Relaxed structures: HFeO2

Hydrostatic pressure was applied to HFeO2. The atoms and the lattice relaxed at each pressure.

HFeO2 (Cmcm), spin-polarized, not the ground state, unstable to distortion according to a learned potential, relaxed in r2SCAN (VASP) (doubtful: the cell's symmetry or starting geometry may have kept it from a lower structure):
{"group": "Cmcm", "cell": {"a": 3.047, "b": 11.775, "c": 3.906}, "sites": [["Fe", "4c", 0, 0.3266, 0.25], ["H", "4a", 0, 0, 0], ["O", "4c", 0, 0.0606, 0.75], ["O", "4c", 0, 0.2946, 0.75]]}

HFeO2 (Cmcm), at 2.5 GPa, spin-polarized, not the ground state, relaxed in r2SCAN (VASP) (doubtful: the cell's symmetry or starting geometry may have kept it from a lower structure):
{"group": "Cmcm", "cell": {"a": 3.029, "b": 11.664, "c": 3.904}, "sites": [["Fe", "4c", 0, 0.3264, 0.25], ["H", "4a", 0, 0, 0], ["O", "4c", 0, 0.0604, 0.75], ["O", "4c", 0, 0.296, 0.75]]}

HFeO2 (Cmcm), at 2.5 GPa, spin-polarized, not the ground state, relaxed in PBEsol (VASP) (doubtful):
{"group": "Cmcm", "cell": {"a": 2.762, "b": 11.455, "c": 3.77}, "sites": [["Fe", "4c", 0, 0.3219, 0.25], ["H", "4a", 0, 0, 0], ["O", "4c", 0, 0.0649, 0.75], ["O", "4c", 0, 0.2945, 0.75]]}

HFeO2 (Cmcm), at 10 GPa, spin-polarized, not the ground state, relaxed in r2SCAN (VASP) (doubtful: the cell's symmetry or starting geometry may have kept it from a lower structure):
{"group": "Cmcm", "cell": {"a": 2.983, "b": 11.36, "c": 3.897}, "sites": [["Fe", "4c", 0, 0.3258, 0.25], ["H", "4a", 0, 0, 0], ["O", "4c", 0, 0.0598, 0.75], ["O", "4c", 0, 0.2999, 0.75]]}

HFeO2 (Cmcm), at 10 GPa, spin-polarized, not the ground state, relaxed in PBEsol (VASP) (doubtful):
{"group": "Cmcm", "cell": {"a": 2.723, "b": 11.304, "c": 3.748}, "sites": [["Fe", "4c", 0, 0.322, 0.25], ["H", "4a", 0, 0, 0], ["O", "4c", 0, 0.0643, 0.75], ["O", "4c", 0, 0.2968, 0.75]]}
